Relaxed structures: ZrSn4S2Se8

One point defect at a time was put into ZrSn4S2Se8: Se vacancy (site 2 of 8); Se vacancy (site 5 of 8). The perfect cell has 30 atoms. Its lattice was held, and the atoms relaxed.

ZrSn4S2Se8 (P1), relaxed in r2SCAN+D3(BJ):
30
Lattice="-7.0507 1.8911 0.1014 0 7.5644 0 0.5042 -3.7822 -14.4922" pbc="T T T"
Se -1.973 0 -13.252
Se -1.973 3.782 -13.252
Se -5.713 -0.001 -12.691
Se -5.713 3.782 -12.691
Sn -1.073 -1.892 -11.549
Sn -1.073 1.891 -11.549
Se -3.478 1.891 -10.301
Se -3.478 5.673 -10.301
S -0.264 0 -9.958
S -0.264 3.782 -9.958
Sn -2.502 0 -8.649
Sn -2.502 3.782 -8.649
S -4.747 0 -7.334
S -4.747 3.782 -7.334
Se -1.542 1.891 -7.005
Se -1.542 5.673 -7.005
Sn -3.95 1.89 -5.748
Sn -3.95 5.672 -5.748
Se -6.382 1.892 -4.536
Se -6.382 5.674 -4.536
Se -3.063 -0.001 -4.039
Se -3.063 3.781 -4.039
Zr -5.498 3.788 -2.825
Zr -5.498 7.57 -2.825
Se -0.914 1.89 -1.724
Se -0.914 5.672 -1.724
Se -4.654 1.892 -1.12
Se -4.654 5.674 -1.12
Sn -0.073 3.781 -0.007
Sn -0.073 7.563 -0.007

ZrSn4S2Se8 (P1), relaxed in rVV10:
30
Lattice="-6.9552 1.9336 0.2633 0 7.7343 0 0.8267 -3.8672 -14.7314" pbc="T T T"
Se -1.709 -0.001 -13.436
Se -1.709 3.867 -13.436
Se -5.261 -0.005 -12.712
Se -5.261 3.862 -12.712
Sn -0.783 -1.934 -11.688
Sn -0.783 1.933 -11.688
Se -3.269 1.934 -10.429
Se -3.269 5.801 -10.429
S 0.027 0 -10.055
S 0.027 3.867 -10.055
Sn -2.281 0.001 -8.729
Sn -2.281 3.868 -8.729
S -4.597 0.004 -7.396
S -4.597 3.871 -7.396
Se -1.304 1.934 -7.049
Se -1.304 5.802 -7.049
Sn -3.793 1.935 -5.772
Sn -3.793 5.803 -5.772
Se -6.251 1.934 -4.456
Se -6.251 5.801 -4.456
Se -2.894 -0.002 -3.995
Se -2.894 3.865 -3.995
Zr -5.334 3.872 -2.738
Zr -5.334 7.739 -2.738
Se -0.886 1.933 -1.791
Se -0.886 5.8 -1.791
Se -4.487 1.933 -1.035
Se -4.487 5.8 -1.035
Sn -0.077 3.864 0.004
Sn -0.077 7.731 0.004

ZrSn4S2Se8 (P1), relaxed in r2SCAN+D3(BJ)-ATM:
30
Lattice="-7.0967 1.8928 0.0791 0 7.5712 0 0.4612 -3.7856 -14.5299" pbc="T T T"
Se -2.024 0 -13.292
Se -2.024 3.785 -13.292
Se -5.808 -0.001 -12.751
Se -5.808 3.785 -12.751
Sn -1.124 -1.893 -11.588
Sn -1.124 1.892 -11.588
Se -3.525 1.892 -10.331
Se -3.525 5.678 -10.331
S -0.312 0 -9.998
S -0.312 3.785 -9.998
Sn -2.545 0 -8.68
Sn -2.545 3.785 -8.68
S -4.786 0 -7.358
S -4.786 3.785 -7.358
Se -1.581 1.893 -7.036
Se -1.581 5.678 -7.036
Sn -3.988 1.892 -5.772
Sn -3.988 5.678 -5.772
Se -6.423 1.894 -4.562
Se -6.423 5.68 -4.562
Se -3.102 -0.001 -4.061
Se -3.102 3.784 -4.061
Zr -5.541 3.791 -2.849
Zr -5.541 7.577 -2.849
Se -0.915 1.892 -1.727
Se -0.915 5.677 -1.727
Se -4.7 1.894 -1.142
Se -4.7 5.679 -1.142
Sn -0.077 3.784 -0.009
Sn -0.077 7.57 -0.009

A neutral Se vacancy (site 2 of 8) in ZrSn4S2Se8 (P1), 30-atom cell, relaxed in r2SCAN+D3(BJ):
29
Lattice="-7.0507 1.8911 0.1014 0 7.5644 0 0.5042 -3.7822 -14.4922" pbc="T T T"
Sn -6.233 1.767 -14.189
Se -2.012 0.054 -13.267
Se -2.072 3.853 -13.314
Se -5.764 4.263 -12.596
Sn -1.144 1.953 -11.6
Sn -1.519 -1.802 -11.523
Se -3.523 1.942 -10.307
Se -3.719 5.756 -10.195
S -0.33 -0.012 -10.066
S -0.415 3.951 -10.051
Sn -2.528 0.044 -8.626
Sn -2.565 3.813 -8.624
S -4.742 0.01 -7.32
S -4.755 3.782 -7.307
Se -1.497 1.914 -7.061
Se -1.551 5.69 -7.017
Sn -3.902 1.855 -5.733
Sn -3.946 5.655 -5.716
Se -6.276 1.827 -4.521
Se -6.365 5.644 -4.498
Se -2.984 -0.043 -4.056
Se -2.994 3.71 -4.059
Zr -5.42 3.776 -2.836
Zr -5.382 7.542 -2.755
Se -0.814 1.815 -1.707
Se -0.799 5.311 -1.708
Se -4.353 5.608 -1.264
Se -4.694 1.862 -1.056
Sn -0.268 7.342 -0.244

A neutral Se vacancy (site 2 of 8) in ZrSn4S2Se8 (P1), 30-atom cell, relaxed in rVV10:
29
Lattice="-6.9552 1.9336 0.2633 0 7.7343 0 0.8267 -3.8672 -14.7314" pbc="T T T"
Sn -5.8 1.815 -14.297
Se -1.79 3.933 -13.479
Se -1.698 0.05 -13.449
Se -5.297 4.319 -12.628
Sn -0.832 1.993 -11.722
Sn -1.203 -1.837 -11.641
Se -3.299 1.994 -10.444
Se -3.483 5.929 -10.321
S -0.012 -0.001 -10.14
S -0.106 4.036 -10.132
Sn -2.289 0.045 -8.686
Sn -2.344 3.899 -8.701
S -4.589 0.011 -7.384
S -4.602 3.869 -7.372
Se -1.262 1.961 -7.089
Se -1.313 5.804 -7.043
Sn -3.752 1.884 -5.752
Sn -3.795 5.779 -5.735
Se -6.157 1.864 -4.457
Se -6.252 5.766 -4.428
Se -2.828 -0.06 -4.012
Se -2.84 3.764 -4.004
Zr -5.282 3.878 -2.769
Zr -5.234 7.747 -2.67
Se -0.8 1.852 -1.771
Se -0.779 5.446 -1.792
Se -4.194 5.729 -1.18
Se -4.542 1.908 -0.975
Sn -0.287 7.5 -0.232

A neutral Se vacancy (site 2 of 8) in ZrSn4S2Se8 (P1), 30-atom cell, relaxed in r2SCAN+D3(BJ)-ATM:
29
Lattice="-7.0967 1.8928 0.0791 0 7.5712 0 0.4612 -3.7856 -14.5299" pbc="T T T"
Sn -6.326 1.774 -14.255
Se -2.13 3.856 -13.357
Se -2.062 0.055 -13.31
Se -5.862 4.276 -12.654
Sn -1.578 -1.804 -11.563
Sn -1.199 1.955 -11.64
Se -3.573 1.943 -10.336
Se -3.772 5.758 -10.226
S -0.383 -0.014 -10.108
S -0.468 3.956 -10.093
Sn -2.574 0.043 -8.659
Sn -2.61 3.816 -8.655
S -4.782 0.009 -7.343
S -4.794 3.785 -7.33
Se -1.537 1.915 -7.094
Se -1.593 5.696 -7.05
Sn -3.938 1.857 -5.757
Sn -3.984 5.66 -5.74
Se -6.312 1.828 -4.544
Se -6.404 5.646 -4.519
Se -3.021 -0.043 -4.08
Se -3.028 3.715 -4.083
Zr -5.454 3.776 -2.857
Zr -5.42 7.547 -2.778
Se -0.81 1.818 -1.711
Se -0.8 5.318 -1.715
Se -4.393 5.612 -1.284
Se -4.739 1.86 -1.076
Sn -0.277 7.349 -0.246

A neutral Se vacancy (site 5 of 8) in ZrSn4S2Se8 (P1), 30-atom cell, relaxed in r2SCAN+D3(BJ):
29
Lattice="-7.0507 1.8911 0.1014 0 7.5644 0 0.5042 -3.7822 -14.4922" pbc="T T T"
Sn 0.407 0.003 -14.477
Sn 0.307 3.78 -14.456
Se -2.012 0.01 -13.236
Se -2.067 3.77 -13.218
Se -5.763 -0.016 -12.637
Se -5.758 3.797 -12.634
Sn -1.092 -1.887 -11.552
Sn -1.086 1.884 -11.547
Se -3.518 1.886 -10.33
Se -3.483 5.678 -10.318
S -0.273 0.004 -9.952
S -0.285 3.775 -9.965
Sn -2.502 0.018 -8.701
Sn -2.514 3.763 -8.707
S -4.776 -0.079 -7.432
S -4.788 3.863 -7.43
Se -1.447 5.661 -7.06
Se -1.578 1.898 -7.033
Sn -3.771 5.669 -5.935
Sn -4.05 1.891 -5.833
Se -6.329 1.898 -4.371
Se -3.202 -0.065 -4.072
Se -3.184 3.837 -4.072
Zr -5.339 3.629 -2.589
Zr -5.346 7.724 -2.585
Se -0.807 1.932 -1.867
Se -0.807 5.641 -1.858
Se -4.626 5.674 -1.131
Se -4.515 1.896 -0.919

A neutral Se vacancy (site 5 of 8) in ZrSn4S2Se8 (P1), 30-atom cell, relaxed in rVV10:
29
Lattice="-6.9552 1.9336 0.2633 0 7.7343 0 0.8267 -3.8672 -14.7314" pbc="T T T"
Sn 0.73 0.004 -14.714
Sn 0.571 3.864 -14.707
Se -1.73 0.014 -13.4
Se -1.825 3.854 -13.359
Se -5.308 -0.019 -12.687
Se -5.303 3.886 -12.676
Sn -0.779 -1.929 -11.68
Sn -0.762 1.927 -11.67
Se -3.275 1.919 -10.437
Se -3.244 5.808 -10.413
S 0.035 3.864 -10.05
S 0.057 0 -10.034
Sn -2.233 0.02 -8.759
Sn -2.262 3.843 -8.773
S -4.613 -0.081 -7.475
S -4.632 3.946 -7.478
Se -1.2 5.769 -7.054
Se -1.332 1.952 -7.026
Sn -3.609 5.792 -5.965
Sn -3.896 1.933 -5.842
Se -6.243 1.942 -4.313
Se -3.059 -0.076 -4.039
Se -3.037 3.933 -4.044
Zr -5.236 3.713 -2.525
Zr -5.244 7.905 -2.517
Se -0.821 2.012 -1.98
Se -0.82 5.731 -1.959
Se -4.467 5.804 -1.103
Se -4.358 1.945 -0.876

A neutral Se vacancy (site 5 of 8) in ZrSn4S2Se8 (P1), 30-atom cell, relaxed in r2SCAN+D3(BJ)-ATM:
29
Lattice="-7.0967 1.8928 0.0791 0 7.5712 0 0.4612 -3.7856 -14.5299" pbc="T T T"
Sn 0.364 0.003 -14.514
Sn 0.267 3.784 -14.492
Se -2.06 0.009 -13.281
Se -2.114 3.774 -13.263
Se -5.856 -0.014 -12.694
Se -5.851 3.799 -12.692
Sn -1.145 -1.888 -11.592
Sn -1.14 1.886 -11.587
Se -3.572 1.889 -10.366
Se -3.536 5.683 -10.355
S -0.327 0.004 -9.994
S -0.338 3.778 -10.006
Sn -2.555 0.019 -8.738
Sn -2.564 3.766 -8.742
S -4.822 -0.081 -7.454
S -4.831 3.869 -7.452
Se -1.624 1.899 -7.071
Se -1.49 5.668 -7.1
Sn -3.806 5.675 -5.962
Sn -4.09 1.893 -5.857
Se -6.365 1.899 -4.386
Se -3.238 -0.066 -4.097
Se -3.223 3.843 -4.097
Zr -5.371 3.631 -2.604
Zr -5.377 7.731 -2.6
Se -0.798 1.934 -1.868
Se -0.798 5.646 -1.86
Se -4.664 5.679 -1.145
Se -4.55 1.897 -0.933
